Relaxed structures: MoS2

One point defect at a time was put into a sheet of MoS2: S vacancy; Mo-on-S antisite; S-on-Mo antisite. The perfect cell has 36 atoms. Its lattice was held, and the atoms relaxed.

A neutral Mo-on-S antisite in a sheet of MoS2, 36-atom cell, spin-polarized, relaxed in PBE (VASP):
36
Lattice="9.549 -5.5131 0 0 11.0262 0 0 0 16.1307" pbc="T T F"
S 1.592 0.919 6.374
S 3.222 -1.856 6.476
S 6.397 -1.856 6.525
S 4.81 0.894 6.476
S 7.957 0.919 6.545
S 0.004 3.719 6.476
S 3.179 3.719 6.476
S 6.335 3.657 6.525
S 9.51 3.657 6.476
S 4.774 6.432 6.545
S 7.922 6.407 6.476
S 1.592 6.468 6.525
Mo 1.592 -0.881 7.962
Mo 0.032 1.819 7.962
Mo 3.151 1.819 7.962
Mo 6.384 -3.685 8.092
Mo 4.785 -0.925 8.058
Mo 7.975 -0.93 8.092
Mo 6.348 1.828 8.092
Mo 1.592 4.607 8.058
Mo 4.757 4.583 8.092
Mo 7.947 4.588 8.058
Mo 0.001 7.371 8.092
Mo 3.182 7.371 8.092
S 8.067 -4.612 9.616
S 6.372 -1.841 9.642
S 3.144 -1.734 9.616
S 4.665 0.901 9.616
S 0.07 3.589 9.616
S 3.113 3.589 9.616
S 6.36 3.672 9.642
S 1.592 6.439 9.642
S 0.039 9.292 9.616
S 7.957 0.919 9.656
S 4.774 6.432 9.656
Mo 1.592 0.919 9.91
